Relaxed structures: CaSi

Films of CaSi with (001) faces were cut to different thicknesses. Each has the bulk's composition, and bare surfaces. The in-plane lattice was held at the bulk's, and all atoms relaxed.

The (001) surface of CaSi (Cmcm), 3.9 Å film, relaxed in PBE (SIESTA):
4
Lattice="5.8335 -0.008 0 -1.7585 4.1822 0 0 0 14.9319" pbc="T T F"
Ca 1.355 0.57 6.451
Si 4.23 1.779 6.587
Si -0.155 2.396 8.345
Ca 2.72 3.605 8.481

The (001) surface of CaSi (Cmcm), 5.8 Å film, relaxed in PBE (SIESTA):
6
Lattice="5.8335 -0.008 0 -1.7585 4.1822 0 0 0 16.8638" pbc="T T F"
Ca 1.351 0.568 6.36
Si 4.351 1.83 6.434
Si -0.259 2.352 8.432
Ca 2.653 3.576 8.432
Si 4.351 1.83 10.429
Ca 1.351 0.568 10.504

The (001) surface of CaSi (Cmcm), 7.7 Å film, relaxed in PBE (SIESTA):
8
Lattice="5.8335 -0.008 0 -1.7585 4.1822 0 0 0 18.7957" pbc="T T F"
Ca 1.315 0.553 6.288
Si 4.3 1.808 6.372
Si -0.292 2.338 8.352
Ca 2.645 3.573 8.372
Ca 1.429 0.601 10.424
Si 4.367 1.836 10.444
Si -0.225 2.366 12.424
Ca 2.76 3.621 12.507

The (001) surface of CaSi (Cmcm), 9.7 Å film, relaxed in PBE (SIESTA):
10
Lattice="5.8335 -0.008 0 -1.7585 4.1822 0 0 0 20.7276" pbc="T T F"
Ca 1.344 0.565 6.253
Si 4.352 1.83 6.35
Si -0.25 2.356 8.344
Ca 2.676 3.586 8.313
Ca 1.388 0.584 10.364
Si 4.315 1.815 10.364
Si -0.25 2.356 12.383
Ca 2.676 3.586 12.414
Si 4.352 1.83 14.378
Ca 1.344 0.565 14.474
